Relaxed structures: Hf3VSe8

The amount of As in a sheet of Hf3VSe8 was varied, by putting it in place of one Se atom (next to 3 Hf) in cells of 36 and 12 atoms. In each cell the atoms and the in-plane lattice relaxed.

A sheet of Hf3VSe8, relaxed in PBEsol (GPAW) (doubtful):
12
Lattice="7.1986 0 0 -3.5993 6.2342 0 0 0 16.2614" pbc="T T F"
Se 0 1.044 6.497
Se 3.599 1.14 6.563
Se -1.883 4.113 6.563
Se 1.883 4.113 6.563
Hf 1.8 0.005 8.131
Hf 5.399 0.005 8.131
Hf 0 3.122 8.131
V 3.599 3.122 8.131
Se 1.883 2.131 9.698
Se 5.316 2.131 9.698
Se 3.599 5.104 9.698
Se 0 5.2 9.764

A sheet of Hf3VSe8, relaxed in PBE (VASP) (doubtful):
12
Lattice="7.3315 0 0 -3.6657 6.3492 0 0 0 16.2614" pbc="T T F"
Se 0 1.063 6.504
Se 3.666 1.155 6.567
Se -1.913 4.192 6.567
Se 1.913 4.192 6.567
Hf 1.833 0.005 8.131
Hf 5.499 0.005 8.131
Hf 0 3.18 8.131
V 3.666 3.18 8.131
Se 1.913 2.168 9.694
Se 5.419 2.168 9.694
Se 3.666 5.204 9.694
Se 0 5.296 9.757

As substituting for Se (next to 3 Hf) in a sheet of Hf3VSe8, 4.17% As, spin-polarized, relaxed in PBEsol (GPAW) (doubtful):
36
Lattice="10.8215 6.2478 0 -10.8215 6.2478 0 0 0 16.2614" pbc="T T F"
As 0 1.046 6.464
Se -3.607 7.294 6.508
Se 3.607 7.294 6.508
Se -5.346 4.133 6.569
Se -1.888 4.112 6.565
Se 1.888 4.112 6.565
Se 5.346 4.133 6.569
Se -7.223 7.397 6.565
Se 0 7.369 6.569
Se 7.223 7.397 6.565
Se -1.711 10.374 6.565
Se 1.711 10.374 6.565
V -3.599 3.124 8.124
Hf 0 3.087 8.119
V 3.599 3.124 8.124
Hf -1.802 6.24 8.136
Hf 1.802 6.24 8.136
Hf -9.054 6.274 8.119
Hf -5.423 6.258 8.136
Hf 5.423 6.258 8.136
Hf 9.054 6.274 8.119
Hf -3.596 9.385 8.136
V 0 9.386 8.124
Hf 3.596 9.385 8.136
Se -1.9 2.143 9.711
Se 1.9 2.143 9.711
Se -3.617 5.124 9.695
Se 3.617 5.124 9.695
Se -5.482 8.387 9.695
Se -1.723 8.371 9.695
Se 1.723 8.371 9.695
Se 5.482 8.387 9.695
Se 0 11.348 9.711
Se -7.231 5.221 9.758
Se 0 5.192 9.758
Se 7.231 5.221 9.758

As substituting for Se (next to 3 Hf) in a sheet of Hf3VSe8, 12.5% As, spin-polarized, relaxed in PBEsol (GPAW) (doubtful):
12
Lattice="7.1683 0 0 -3.5842 6.208 0 0 0 16.2614" pbc="T T F"
As 0 1.04 6.449
Se 3.584 1.141 6.557
Se -1.88 4.093 6.557
Se 1.88 4.093 6.557
Hf 1.772 0.017 8.136
Hf 5.397 0.017 8.136
Hf 0 3.085 8.136
V 3.584 3.109 8.111
Se 1.883 2.127 9.72
Se 5.285 2.127 9.72
Se 3.584 5.073 9.72
Se 0 5.178 9.767
